Relaxed structures: Mn4CrSe8

In Mn4CrSe8, one Mn atom in 8 (site 1 of 2) was replaced by Co, Ge or Cd. All runs used one cell of 26 atoms, in which the atoms and the lattice relaxed.

Mn4CrSe8 (R-3m), spin-polarized, relaxed in r2SCAN:
{"group": "R-3m", "cell": {"a": 7.298, "c": 18.153}, "sites": [["Cr", "3b", 0, 0, 0.5], ["Mn", "3a", 0, 0, 0], ["Mn", "9e", 0, 0.5, 0], ["Se", "6c", 0, 0, 0.2573], ["Se", "18h", 0.0117, 0.5059, 0.2527]]}

Co substituting for Mn (site 1 of 2) in Mn4CrSe8 (R-3m), 1 in 8, spin-polarized, relaxed in r2SCAN:
{"group": "R-3m", "cell": {"a": 7.24, "c": 36.158}, "sites": [["Co", "3a", 0, 0, 0], ["Cr", "6c", 0, 0, 0.2515], ["Mn", "3b", 0, 0, 0.5], ["Mn", "9d", 0, 0.5, 0.5], ["Mn", "9e", 0, 0.5, 0], ["Se", "6c", 0, 0, 0.1284], ["Se", "6c", 0, 0, 0.3715], ["Se", "18h", 0.0083, 0.5041, 0.3725], ["Se", "18h", 0.0115, 0.5058, 0.874]]}

Co substituting for Mn (site 1 of 2) in Mn4CrSe8 (R-3m), 1 in 8, spin-polarized, relaxed in PBEsol:
{"group": "R-3m", "cell": {"a": 6.971, "c": 35.962}, "sites": [["Co", "3a", 0, 0, 0], ["Cr", "6c", 0, 0, 0.2512], ["Mn", "3b", 0, 0, 0.5], ["Mn", "9d", 0, 0.5, 0.5], ["Mn", "9e", 0, 0.5, 0], ["Se", "6c", 0, 0, 0.1279], ["Se", "6c", 0, 0, 0.372], ["Se", "18h", 0.0031, 0.5016, 0.3726], ["Se", "18h", 0.0098, 0.5049, 0.8737]]}

Ge substituting for Mn (site 1 of 2) in Mn4CrSe8 (R-3m), 1 in 8, spin-polarized, relaxed in r2SCAN:
{"group": "R-3m", "cell": {"a": 7.333, "c": 36.426}, "sites": [["Cr", "6c", 0, 0, 0.2491], ["Ge", "3a", 0, 0, 0], ["Mn", "3b", 0, 0, 0.5], ["Mn", "9d", 0, 0.5, 0.5], ["Mn", "9e", 0, 0.5, 0], ["Se", "6c", 0, 0, 0.129], ["Se", "6c", 0, 0, 0.371], ["Se", "18h", 0.012, 0.506, 0.8734], ["Se", "18h", 0.018, 0.509, 0.3738]]}

Ge substituting for Mn (site 1 of 2) in Mn4CrSe8 (R-3m), 1 in 8, spin-polarized, relaxed in PBEsol:
{"group": "R-3m", "cell": {"a": 7.107, "c": 35.913}, "sites": [["Cr", "6c", 0, 0, 0.2483], ["Ge", "3a", 0, 0, 0], ["Mn", "3b", 0, 0, 0.5], ["Mn", "9d", 0, 0.5, 0.5], ["Mn", "9e", 0, 0.5, 0], ["Se", "6c", 0, 0, 0.1286], ["Se", "6c", 0, 0, 0.3713], ["Se", "18h", 0.0113, 0.5056, 0.8729], ["Se", "18h", 0.0194, 0.5097, 0.3736]]}

Cd substituting for Mn (site 1 of 2) in Mn4CrSe8 (R-3m), 1 in 8, spin-polarized, relaxed in r2SCAN:
{"group": "R-3m", "cell": {"a": 7.378, "c": 36.299}, "sites": [["Cd", "3a", 0, 0, 0], ["Cr", "6c", 0, 0, 0.249], ["Mn", "3b", 0, 0, 0.5], ["Mn", "9d", 0, 0.5, 0.5], ["Mn", "9e", 0, 0.5, 0], ["Se", "6c", 0, 0, 0.1289], ["Se", "6c", 0, 0, 0.3711], ["Se", "18h", 0.0131, 0.5066, 0.8732], ["Se", "18h", 0.0232, 0.5116, 0.3744]]}

Cd substituting for Mn (site 1 of 2) in Mn4CrSe8 (R-3m), 1 in 8, spin-polarized, relaxed in PBEsol:
{"group": "R-3m", "cell": {"a": 7.167, "c": 35.878}, "sites": [["Cd", "3a", 0, 0, 0], ["Cr", "6c", 0, 0, 0.2481], ["Mn", "3b", 0, 0, 0.5], ["Mn", "9d", 0, 0.5, 0.5], ["Mn", "9e", 0, 0.5, 0], ["Se", "6c", 0, 0, 0.1289], ["Se", "6c", 0, 0, 0.371], ["Se", "18h", 0.0123, 0.5062, 0.8727], ["Se", "18h", 0.0258, 0.5129, 0.3743]]}
